Relaxed structures: Nb2MoAs6

In Nb2MoAs6, every Nb atom was replaced by Hf or Ta. Each began in the structure of Nb2MoAs6, and the atoms and the lattice relaxed within its symmetry.

Nb2MoAs6 (C222), relaxed in r2SCAN (VASP):
{"group": "C222", "cell": {"a": 4.814, "b": 8.32, "c": 7.777}, "sites": [["As", "4g", 0, 0.3415, 0], ["As", "8l", 0.2357, 0.08, 0.3182], ["Mo", "2a", 0, 0, 0], ["Nb", "4k", 0.25, 0.25, 0.7222]]}

Nb2MoAs6 (C222), relaxed in PBEsol (Quantum ESPRESSO):
{"group": "C222", "cell": {"a": 4.788, "b": 8.264, "c": 7.512}, "sites": [["As", "4g", 0, 0.3383, 0], ["As", "8l", 0.2404, 0.0802, 0.3268], ["Mo", "2a", 0, 0, 0], ["Nb", "4k", 0.25, 0.25, 0.7029]]}

Nb2MoAs6 (C222), relaxed in mBEEF (VASP):
{"group": "C222", "cell": {"a": 4.754, "b": 8.208, "c": 7.561}, "sites": [["As", "4g", 0, 0.3388, 0], ["As", "8l", 0.239, 0.0798, 0.324], ["Mo", "2a", 0, 0, 0], ["Nb", "4k", 0.25, 0.25, 0.7098]]}

Hf2MoAs6 (C222), relaxed in PBEsol (Quantum ESPRESSO):
{"group": "C222", "cell": {"a": 5.032, "b": 8.663, "c": 7.021}, "sites": [["As", "4g", 0, 0.3354, 0], ["As", "8l", 0.2484, 0.079, 0.3279], ["Hf", "4k", 0.25, 0.25, 0.6705], ["Mo", "2a", 0, 0, 0]]}

Hf2MoAs6 (C222), relaxed in mBEEF (VASP):
{"group": "C222", "cell": {"a": 4.986, "b": 8.6, "c": 7.008}, "sites": [["As", "4g", 0, 0.3357, 0], ["As", "8l", 0.2472, 0.0782, 0.3278], ["Hf", "4k", 0.25, 0.25, 0.6712], ["Mo", "2a", 0, 0, 0]]}

Ta2MoAs6 (C222), relaxed in PBEsol (Quantum ESPRESSO):
{"group": "C222", "cell": {"a": 4.78, "b": 8.226, "c": 7.595}, "sites": [["As", "4g", 0, 0.3384, 0], ["As", "8l", 0.2401, 0.0813, 0.3263], ["Mo", "2a", 0, 0, 0], ["Ta", "4k", 0.25, 0.25, 0.7073]]}

Ta2MoAs6 (C222), relaxed in mBEEF (VASP):
{"group": "C222", "cell": {"a": 4.735, "b": 8.159, "c": 7.657}, "sites": [["As", "4g", 0, 0.3391, 0], ["As", "8l", 0.2389, 0.081, 0.3232], ["Mo", "2a", 0, 0, 0], ["Ta", "4k", 0.25, 0.25, 0.7156]]}

Hf2MoAs6 (C222), held on the lattice of Nb2MoAs6, relaxed in r2SCAN (VASP):
{"group": "C222", "cell": {"a": 4.815, "b": 8.321, "c": 7.776}, "sites": [["As", "4g", 0, 0.3346, 0], ["As", "8l", 0.2423, 0.079, 0.3302], ["Hf", "4k", 0.25, 0.25, 0.6903], ["Mo", "2a", 0, 0, 0]]}

Hf2MoAs6 (C222), held on the lattice of Nb2MoAs6, relaxed in PBEsol (Quantum ESPRESSO):
{"group": "C222", "cell": {"a": 4.787, "b": 8.264, "c": 7.513}, "sites": [["As", "4g", 0, 0.3353, 0], ["As", "8l", 0.2461, 0.0802, 0.3303], ["Hf", "4k", 0.25, 0.25, 0.6799], ["Mo", "2a", 0, 0, 0]]}

Hf2MoAs6 (C222), held on the lattice of Nb2MoAs6, relaxed in mBEEF (VASP):
{"group": "C222", "cell": {"a": 4.754, "b": 8.209, "c": 7.559}, "sites": [["As", "4g", 0, 0.3351, 0], ["As", "8l", 0.245, 0.0801, 0.3303], ["Hf", "4k", 0.25, 0.25, 0.683], ["Mo", "2a", 0, 0, 0]]}
